Relaxed structures: Ag4TeO4S

In Ag4TeO4S, one Ag atom in 16 (3-fold site) was replaced by Mo or Sn. All runs used one cell of 40 atoms, in which the atoms and the lattice relaxed.

Mo substituting for Ag (3-fold site) in Ag4TeO4S (P213), 1 in 16, spin-polarized, relaxed in r2SCAN:
{"group": "R3", "cell": {"a": 12.408, "c": 15.185}, "sites": [["Ag", "9b", 0.0082, 0.4905, 0.0023], ["Ag", "9b", 0.0491, 0.7154, 0.9277], ["Ag", "9b", 0.0637, 0.8184, 0.7209], ["Ag", "9b", 0.1547, 0.0399, 0.1399], ["Ag", "9b", 0.1679, 0.1418, 0.544], ["Mo", "3a", 0, 0, 0.9843], ["O", "3a", 0, 0, 0.2782], ["O", "9b", 0.0052, 0.2617, 0.7786], ["O", "9b", 0.051, 0.129, 0.4103], ["O", "9b", 0.0588, 0.1683, 0.8978], ["O", "9b", 0.0749, 0.3689, 0.918], ["O", "9b", 0.1509, 0.3539, 0.5741], ["S", "3a", 0, 0, 0.3748], ["S", "9b", 0.0887, 0.4202, 0.5425], ["Te", "3a", 0, 0, 0.6751], ["Te", "9b", 0.0507, 0.5965, 0.773]]}

Mo substituting for Ag (3-fold site) in Ag4TeO4S (P213), 1 in 16, spin-polarized, relaxed in PBEsol (doubtful):
{"group": "R3", "cell": {"a": 12.298, "c": 14.989}, "sites": [["Ag", "9b", 0.0078, 0.4872, 0.0019], ["Ag", "9b", 0.0495, 0.7069, 0.9199], ["Ag", "9b", 0.0589, 0.8131, 0.7191], ["Ag", "9b", 0.1603, 0.0445, 0.1411], ["Ag", "9b", 0.1732, 0.1383, 0.5426], ["Mo", "3a", 0, 0, 0.9914], ["O", "3a", 0, 0, 0.2769], ["O", "9b", 0.0082, 0.2537, 0.7804], ["O", "9b", 0.0492, 0.1523, 0.9039], ["O", "9b", 0.0541, 0.1312, 0.4117], ["O", "9b", 0.079, 0.3625, 0.9222], ["O", "9b", 0.1516, 0.3506, 0.5759], ["S", "3a", 0, 0, 0.3753], ["S", "9b", 0.0961, 0.4252, 0.5458], ["Te", "3a", 0, 0, 0.6732], ["Te", "9b", 0.0564, 0.5924, 0.7633]]}

Sn substituting for Ag (3-fold site) in Ag4TeO4S (P213), 1 in 16, relaxed in r2SCAN:
{"group": "R3", "cell": {"a": 12.413, "c": 15.642}, "sites": [["Ag", "9b", 0.0118, 0.4847, 0.0029], ["Ag", "9b", 0.0574, 0.8148, 0.7184], ["Ag", "9b", 0.0619, 0.714, 0.9384], ["Ag", "9b", 0.1493, 0.0358, 0.1518], ["Ag", "9b", 0.1766, 0.152, 0.5471], ["O", "3a", 0, 0, 0.2893], ["O", "9b", 0.0078, 0.275, 0.7782], ["O", "9b", 0.0519, 0.1294, 0.4171], ["O", "9b", 0.0648, 0.1633, 0.8763], ["O", "9b", 0.074, 0.3538, 0.922], ["O", "9b", 0.1668, 0.3723, 0.5673], ["S", "3a", 0, 0, 0.3834], ["S", "9b", 0.0929, 0.4255, 0.536], ["Sn", "3a", 0, 0, 0.9572], ["Te", "3a", 0, 0, 0.6658], ["Te", "9b", 0.0547, 0.6015, 0.7793]]}

Sn substituting for Ag (3-fold site) in Ag4TeO4S (P213), 1 in 16, relaxed in PBEsol:
{"group": "R3", "cell": {"a": 12.301, "c": 15.371}, "sites": [["Ag", "9b", 0.0078, 0.4878, 0.0043], ["Ag", "9b", 0.0593, 0.7122, 0.9331], ["Ag", "9b", 0.0629, 0.8135, 0.7185], ["Ag", "9b", 0.1504, 0.0407, 0.1461], ["Ag", "9b", 0.1724, 0.1492, 0.5484], ["O", "3a", 0, 0, 0.2863], ["O", "9b", 0.0076, 0.2735, 0.7764], ["O", "9b", 0.0554, 0.1316, 0.4172], ["O", "9b", 0.0726, 0.1715, 0.8817], ["O", "9b", 0.0757, 0.3643, 0.921], ["O", "9b", 0.1644, 0.3715, 0.571], ["S", "3a", 0, 0, 0.3822], ["S", "9b", 0.0018, 0.245, 0.8711], ["Sn", "3a", 0, 0, 0.9644], ["Te", "3a", 0, 0, 0.6712], ["Te", "9b", 0.0507, 0.5939, 0.7763]]}
